Relaxed structures: SiGe

In SiGe, every Ge atom was replaced by C or Sn. Each began in the structure of SiGe, and the atoms and the lattice relaxed within its symmetry.

SiGe (R-3m), relaxed in r2SCAN+SOC:
{"group": "R-3m", "cell": {"a": 3.926, "c": 38.483}, "sites": [["Ge", "6c", 0, 0, 0.0318], ["Ge", "6c", 0, 0, 0.2794], ["Si", "6c", 0, 0, 0.217], ["Si", "6c", 0, 0, 0.4693]]}

SiGe (R-3m), relaxed in HSE03:
{"group": "R-3m", "cell": {"a": 3.933, "c": 38.554}, "sites": [["Ge", "6c", 0, 0, 0.0318], ["Ge", "6c", 0, 0, 0.2792], ["Si", "6c", 0, 0, 0.2168], ["Si", "6c", 0, 0, 0.4694]]}

SiGe (R-3m), relaxed in HSE06:
{"group": "R-3m", "cell": {"a": 3.929, "c": 38.51}, "sites": [["Ge", "6c", 0, 0, 0.0318], ["Ge", "6c", 0, 0, 0.2793], ["Si", "6c", 0, 0, 0.2168], ["Si", "6c", 0, 0, 0.4693]]}

SiSn (R-3m), unstable to distortion according to a learned potential, relaxed in r2SCAN:
{"group": "R-3m", "cell": {"a": 4.213, "c": 42.19}, "sites": [["Si", "6c", 0, 0, 0.2098], ["Si", "6c", 0, 0, 0.472], ["Sn", "6c", 0, 0, 0.033], ["Sn", "6c", 0, 0, 0.2713]]}

SiSn (R-3m), unstable to distortion according to a learned potential, relaxed in r2SCAN+SOC:
{"group": "R-3m", "cell": {"a": 4.21, "c": 42.191}, "sites": [["Si", "6c", 0, 0, 0.2097], ["Si", "6c", 0, 0, 0.472], ["Sn", "6c", 0, 0, 0.033], ["Sn", "6c", 0, 0, 0.2713]]}

SiSn (R-3m), unstable to distortion according to a learned potential, relaxed in HSE03:
{"group": "R-3m", "cell": {"a": 4.212, "c": 42.179}, "sites": [["Si", "6c", 0, 0, 0.2098], ["Si", "6c", 0, 0, 0.472], ["Sn", "6c", 0, 0, 0.033], ["Sn", "6c", 0, 0, 0.2714]]}

SiSn (R-3m), unstable to distortion according to a learned potential, relaxed in HSE06:
{"group": "R-3m", "cell": {"a": 4.209, "c": 42.111}, "sites": [["Si", "6c", 0, 0, 0.21], ["Si", "6c", 0, 0, 0.472], ["Sn", "6c", 0, 0, 0.033], ["Sn", "6c", 0, 0, 0.2716]]}
